Relaxed structures: YScInN3

In YScInN3, one Y atom in 4 was replaced by Sr, Hf or Pb. All runs used one cell of 24 atoms, in which the atoms and the lattice relaxed.

Sr substituting for Y in YScInN3 (P3m1), 1 in 4, spin-polarized, relaxed in PBEsol (VASP):
{"group": "P3m1", "cell": {"a": 6.671, "c": 8.026}, "sites": [["In", "1c", "2/3", "1/3", 0.0066], ["In", "3d", 0.1666, 0.3332, 0.004], ["N", "1a", 0, 0, 0.1799], ["N", "1b", "1/3", "2/3", 0.8362], ["N", "1c", "2/3", "1/3", 0.4898], ["N", "3d", 0.1736, 0.3471, 0.4808], ["N", "3d", 0.3451, 0.1726, 0.8475], ["N", "3d", 0.5003, 0.0007, 0.1766], ["Sc", "1b", "1/3", "2/3", 0.3262], ["Sc", "3d", 0.3327, 0.1663, 0.3245], ["Sr", "1a", 0, 0, 0.6686], ["Y", "3d", 0.0004, 0.5002, 0.6642]]}

Hf substituting for Y in YScInN3 (P3m1), 1 in 4, relaxed in PBEsol (VASP):
{"group": "P3m1", "cell": {"a": 6.587, "c": 7.934}, "sites": [["Hf", "1a", 0, 0, 0.6544], ["In", "1c", "2/3", "1/3", 0.0072], ["In", "3d", 0.1659, 0.3317, 0.0047], ["N", "1a", 0, 0, 0.1728], ["N", "1b", "1/3", "2/3", 0.8415], ["N", "1c", "2/3", "1/3", 0.4873], ["N", "3d", 0.0002, 0.5001, 0.1757], ["N", "3d", 0.1586, 0.3172, 0.4954], ["N", "3d", 0.3187, 0.1593, 0.831], ["Sc", "1b", "1/3", "2/3", 0.3265], ["Sc", "3d", 0.3334, 0.1667, 0.3297], ["Y", "3d", 0.5003, 0.0006, 0.6669]]}

Pb substituting for Y in YScInN3 (P3m1), 1 in 4, relaxed in PBEsol (VASP):
{"group": "P3m1", "cell": {"a": 6.646, "c": 8.027}, "sites": [["In", "1c", "2/3", "1/3", 0.0113], ["In", "3d", 0.1664, 0.3327, 0.0047], ["N", "1a", 0, 0, 0.1811], ["N", "1b", "1/3", "2/3", 0.8362], ["N", "1c", "2/3", "1/3", 0.4916], ["N", "3d", 0.1727, 0.3453, 0.4815], ["N", "3d", 0.3388, 0.1694, 0.8457], ["N", "3d", 0.5005, 0.0009, 0.1759], ["Pb", "1a", 0, 0, 0.6581], ["Sc", "1b", "1/3", "2/3", 0.3244], ["Sc", "3d", 0.3328, 0.1664, 0.3252], ["Y", "3d", 0.5, 0, 0.6661]]}
